Relaxed structures: Ag4ZnIn2

Films of Ag4ZnIn2 were cut with (001) or (100) faces. Each has the bulk's composition, and bare surfaces. Indices refer to the conventional cell of the ordered crystal (C2/m). The in-plane lattice was held at the bulk's, and all atoms relaxed.

Ag4ZnIn2 (C2/m), relaxed in SG4 (VASP):
{"group": "C2/m", "cell": {"a": 11.887, "b": 2.985, "c": 7.368, "beta": 93.84}, "sites": [["Ag", "4i", 0.0751, 0, 0.3642], ["Ag", "4i", 0.1767, 0.5, 0.1], ["In", "4i", 0.1518, 0.5, 0.6859], ["Zn", "2a", 0, 0, 0]]}

The (001) surface of Ag4ZnIn2 (C2/m), 14.6 Å film, relaxed in r2SCAN (our DFT code):
14
Lattice="6.2612 0.0201 0 -0.7284 2.9109 0 0 0 25.6427" pbc="T T F"
In 1.056 1.811 6.738
Ag 4.62 2.703 6.661
Ag 3.279 0.82 8.276
Zn 4.809 2.75 9.382
Ag 1.023 1.803 9.78
In 3.369 0.843 11.345
Ag 0.265 0.066 11.915
Ag 3.67 2.465 13.728
In 0.567 1.688 14.298
Ag 2.912 0.729 15.863
Zn 4.659 2.712 16.261
Ag 0.656 1.711 17.367
In 2.879 0.72 18.905
Ag 4.848 2.76 18.982

The (001) surface of Ag4ZnIn2 (C2/m), 14.6 Å film, relaxed in PBEsol (our DFT code):
14
Lattice="6.1547 0.0001 0 -0.7253 2.8984 0 0 0 25.6427" pbc="T T F"
Ag 4.469 2.658 6.654
In 0.978 1.785 6.837
Ag 3.215 0.804 8.316
Zn 4.748 2.728 9.351
Ag 1.032 1.798 9.828
In 3.313 0.829 11.395
Ag 0.228 0.057 11.895
Ag 3.632 2.449 13.748
In 0.547 1.677 14.247
Ag 2.828 0.708 15.815
Zn 4.542 2.676 16.292
Ag 0.646 1.702 17.327
In 2.882 0.721 18.805
Ag 4.82 2.746 18.989

The (001) surface of Ag4ZnIn2 (C2/m), 14.6 Å film, relaxed in SG4 (VASP):
14
Lattice="6.1285 -0.0051 0 -0.7246 2.8958 0 0 0 25.6427" pbc="T T F"
Ag 4.389 2.637 6.582
In 0.926 1.77 6.846
Ag 3.189 0.798 8.298
Zn 4.74 2.725 9.303
Ag 1.04 1.799 9.834
In 3.315 0.83 11.388
Ag 0.215 0.054 11.884
Ag 3.626 2.446 13.759
In 0.526 1.67 14.254
Ag 2.802 0.701 15.809
Zn 4.506 2.666 16.34
Ag 0.653 1.702 17.345
In 2.916 0.73 18.797
Ag 4.856 2.754 19.06

The (100) surface of Ag4ZnIn2 (C2/m), 11.9 Å film, relaxed in r2SCAN (our DFT code):
14
Lattice="3.0007 0 0 0 7.4133 0 0 0 23.1507" pbc="T T F"
Ag 0 6.393 6.507
In 0 1.789 6.989
Ag 1.5 4.253 7.572
Zn 1.5 6.91 8.59
Ag 1.5 2.25 9.635
In 0 4.588 10.343
Ag 0 0.131 10.669
Ag 1.5 5.954 12.482
In 1.5 1.497 12.808
Ag 0 3.835 13.516
Zn 0 6.588 14.561
Ag 0 1.831 15.579
In 1.5 4.296 16.161
Ag 1.5 7.105 16.643

The (100) surface of Ag4ZnIn2 (C2/m), 11.9 Å film, relaxed in PBEsol (our DFT code):
14
Lattice="2.9878 0 0 0 7.3398 0 0 0 23.1507" pbc="T T F"
Ag 0 6.331 6.57
In 0 1.779 7.092
Ag 1.494 4.217 7.653
Zn 1.494 6.831 8.627
Ag 1.494 2.223 9.695
In 0 4.531 10.369
Ag 0 0.117 10.684
Ag 1.494 5.907 12.467
In 1.494 1.493 12.782
Ag 0 3.802 13.456
Zn 0 6.533 14.524
Ag 0 1.807 15.498
In 1.494 4.245 16.059
Ag 1.494 7.033 16.581

The (100) surface of Ag4ZnIn2 (C2/m), 11.9 Å film, relaxed in SG4 (VASP):
14
Lattice="2.9851 0 0 0 7.3664 0 0 0 23.1507" pbc="T T F"
Ag 0 6.152 6.551
In 0 1.588 7.412
Ag 1.493 4.048 7.67
Zn 1.493 6.682 8.606
Ag 1.493 2.333 9.983
In 0 4.663 10.32
Ag 0 0.11 10.639
Ag 1.493 5.936 12.512
In 1.493 1.383 12.831
Ag 0 3.713 13.168
Zn 0 6.731 14.545
Ag 0 1.998 15.481
In 1.493 4.458 15.739
Ag 1.493 7.261 16.599
